Sc3B5As8 (Pm)

Sc3B5As8 was derived from Al3B5N8 (Pm; itself made from BN by substitution) by replacing N by As, then replacing Al by Sc.

Method
We optimised the atoms and lattice with plane-wave PBEsol, keeping the symmetry.

Computing times, on virtual CPUs of a shared Intel Xeon (Granite Rapids) server
Method | k-points | One run
PBEsol | 5×10×3 | 3.1 min on 2 CPUs
One run is the wall time to compute the 16-atom cell from scratch, at fixed geometry with those k-points, plus any analysis of its bands, orbitals and charges, which differs between methods.

An atom moved by 1.5 Å as the cell relaxed, so its bonds may not be those that it was built with. The cell's proportions changed by 50% as it relaxed. The density of states is a broadened average over interpolated bands, and can be 20% or more from the value at the Fermi level itself.

Structure
The crystal is monoclinic (Pm). Its primitive cell in POSCAR format:
Sc3B5As8
1.0
5.5882 0 0.8131
0 3.3357 0
1.4373 0 14.27
B As Sc
5 8 3
Direct
0.9964 0 0.3641
0.3804 0 0.6851
0.3839 0.5 0.0946
0.2826 0.5 0.8943
0.8832 0.5 0.6755
0.0684 0.5 0.0332
0.2314 0 0.4504
0.5762 0.5 0.6253
0.1678 0 0.8293
0.5205 0 0.1508
0.8098 0.5 0.3411
0.082 0 0.6298
0.6028 0.5 0.9497
0 0 0.1817
0.6699 0 0.7938
0.3446 0.5 0.3014

Properties
Formation energy (eV/atom): PBEsol gives −0.214
Volume per atom (Å³): PBEsol gives 16.38
Density of states within 0.4 eV of E_F (states/eV per atom): PBEsol gives 0.27

It has no band gap in PBEsol, and the states at the Fermi level are mainly As p and Sc d. The machine-learned potential MACE-MPA-0 has no result, as it relaxes the parent to another structure.